Relaxed structures: PbBr2

Sheets with different numbers of (001) layers were taken from layered PbBr2, stacked as in the bulk. Each sheet stands free in vacuum, and its atoms and in-plane lattice relaxed.

A sheet of PbBr2 (Cmce), 4 layers, relaxed in rev-vdW-DF2 (Quantum ESPRESSO):
12
Lattice="4.393 0.0237 0 -2.1532 3.8292 0 0 0 36.3973" pbc="T T F"
Br 1.12 3.215 6.782
Pb 3.313 1.94 8.482
Br 1.124 0.635 10.178
Br 2.242 2.563 13.269
Pb 2.196 0.012 14.964
Br -0.003 1.291 16.659
Br 1.117 3.217 19.738
Pb -1.077 1.915 21.433
Br 1.122 0.637 23.128
Br 2.244 2.562 26.219
Pb 2.194 0.014 27.915
Br 0 1.289 29.615
